Relaxed structures: HfSn3S8

Biaxial strain was applied to HfSn3S8 in the (001) plane. Positive strain is tensile. Indices refer to the conventional cell of the ordered crystal (P2/m). On the hexagonal axes of the simpler crystal in which Sn and Hf aren't told apart, (001) is of the type {0001}. The atoms and the rest of the lattice relaxed, so that the only stress is the imposed one.

HfSn3S8 (P2/m), -0.5% biaxial strain in the (001) plane, relaxed in PBE+D3(BJ) (VASP):
{"group": "P2/m", "cell": {"a": 6.321, "b": 3.626, "c": 11.648, "beta": 90.76}, "sites": [["Hf", "1c", 0, 0, 0.5], ["S", "2m", 0.3298, 0, 0.8726], ["S", "2m", 0.3318, 0, 0.3734], ["S", "2n", 0.1604, 0.5, 0.6263], ["S", "2n", 0.1696, 0.5, 0.1281], ["Sn", "1a", 0, 0, 0], ["Sn", "1e", 0.5, 0.5, 0], ["Sn", "1h", 0.5, 0.5, 0.5]]}

HfSn3S8 (P2/m), +0.5% biaxial strain in the (001) plane, relaxed in PBE+D3(BJ) (VASP):
{"group": "P2/m", "cell": {"a": 6.385, "b": 3.663, "c": 11.565, "beta": 90.84}, "sites": [["Hf", "1c", 0, 0, 0.5], ["S", "2m", 0.3296, 0, 0.8728], ["S", "2m", 0.3313, 0, 0.3738], ["S", "2n", 0.1607, 0.5, 0.6257], ["S", "2n", 0.1698, 0.5, 0.128], ["Sn", "1a", 0, 0, 0], ["Sn", "1e", 0.5, 0.5, 0], ["Sn", "1h", 0.5, 0.5, 0.5]]}

HfSn3S8 (P2/m), +1% biaxial strain in the (001) plane, relaxed in PBE+D3(BJ) (VASP):
{"group": "P2/m", "cell": {"a": 6.417, "b": 3.681, "c": 11.52, "beta": 90.88}, "sites": [["Hf", "1c", 0, 0, 0.5], ["S", "2m", 0.3296, 0, 0.8728], ["S", "2m", 0.3311, 0, 0.374], ["S", "2n", 0.1609, 0.5, 0.6254], ["S", "2n", 0.1698, 0.5, 0.1279], ["Sn", "1a", 0, 0, 0], ["Sn", "1e", 0.5, 0.5, 0], ["Sn", "1h", 0.5, 0.5, 0.5]]}

HfSn3S8 (P2/m), +1% biaxial strain in the (001) plane, other dimensions held, relaxed in PBE+D3(BJ) (VASP):
{"group": "P2/m", "cell": {"a": 6.417, "b": 3.681, "c": 11.607, "beta": 90.82}, "sites": [["Hf", "1c", 0, 0, 0.5], ["S", "2m", 0.3298, 0, 0.8736], ["S", "2m", 0.3314, 0, 0.3748], ["S", "2n", 0.1607, 0.5, 0.6246], ["S", "2n", 0.1696, 0.5, 0.127], ["Sn", "1a", 0, 0, 0], ["Sn", "1e", 0.5, 0.5, 0], ["Sn", "1h", 0.5, 0.5, 0.5]]}
